Relaxed structures: Al2NP

Films of Al2NP with (11-20) faces were cut to different thicknesses. Each has the bulk's composition, and bare surfaces. Indices refer to the conventional cell of the ordered crystal (R3m). The in-plane lattice was held at the bulk's, and all atoms relaxed.

The (11-20) surface of Al2NP (R3m), 3.4 Å film, relaxed in PBEsol (VASP):
8
Lattice="6.1445 0.0018 0 -1.9342 5.6465 0 0 0 14.7234" pbc="T T F"
P 4.95 0.835 6.033
N 0.898 3.649 6.977
Al -0.699 2.809 7.141
Al 1.252 5.415 7.127
Al 2.219 2.592 7.596
Al -1.666 5.632 7.582
N 1.865 0.826 7.747
P 3.983 3.659 8.69

The (11-20) surface of Al2NP (R3m), 5.2 Å film, relaxed in PBEsol (VASP):
12
Lattice="6.1445 0.0018 0 -1.9342 5.6465 0 0 0 16.4469" pbc="T T F"
P 5.194 0.615 6.066
Al -0.679 2.823 6.613
N 0.924 3.653 6.745
Al 1.164 5.462 6.862
Al 0.132 0.217 8.223
N 2.016 0.771 8.223
Al 1.794 2.806 8.223
P 3.988 3.579 8.223
Al 1.164 5.462 9.585
N 0.924 3.653 9.702
Al -0.679 2.823 9.834
P 5.194 0.615 10.38

The (11-20) surface of Al2NP (R3m), 6.9 Å film, relaxed in PBEsol (VASP):
16
Lattice="6.1445 0.0018 0 -1.9342 5.6465 0 0 0 18.1703" pbc="T T F"
P 5.171 0.637 5.923
Al -0.659 2.779 6.704
N 0.913 3.668 6.939
Al 1.269 5.472 7.011
Al 0.182 0.156 7.952
N 1.999 0.752 8.178
Al 1.816 2.754 8.277
P 4.045 3.551 8.31
P 5.012 0.727 9.86
Al 0.849 5.577 9.893
N 1.032 3.575 9.992
Al -0.785 2.979 10.219
N 1.88 0.845 11.231
Al 2.236 2.649 11.159
Al -1.627 5.603 11.466
P 4.204 3.46 12.247

The (11-20) surface of Al2NP (R3m), 8.6 Å film, relaxed in PBEsol (VASP):
20
Lattice="6.1445 0.0018 0 -1.9342 5.6465 0 0 0 19.8937" pbc="T T F"
P 5.213 0.612 5.953
Al -0.603 2.782 6.613
N 0.941 3.674 6.942
Al 1.304 5.47 7.074
Al 0.191 0.151 8.01
P 4.019 3.542 8.111
N 2.016 0.747 8.301
Al 1.821 2.775 8.331
P 5.076 0.669 9.947
Al -0.827 2.96 9.947
N 0.996 3.535 9.947
Al 0.825 5.577 9.947
N 2.016 0.747 11.593
Al 1.821 2.775 11.563
P 4.019 3.542 11.783
Al 0.191 0.151 11.884
Al 1.304 5.47 12.82
N 0.941 3.674 12.952
Al -0.603 2.782 13.281
P 5.213 0.612 13.941
